Relaxed structures: CaSnMoO6

In CaSnMoO6, every Ca atom was replaced by Sr or Pb. Each began in the structure of CaSnMoO6, and the atoms and the lattice relaxed within its symmetry.

SrSnMoO6 (P312), held on the lattice of CaSnMoO6, relaxed in PBEsol (VASP):
{"group": "P312", "cell": {"a": 5.289, "c": 4.932}, "sites": [["Mo", "1f", "2/3", "1/3", 0.5], ["O", "6l", 0.3521, 0.0598, 0.2777], ["Sn", "1b", 0, 0, 0.5], ["Sr", "1c", "1/3", "2/3", 0]]}
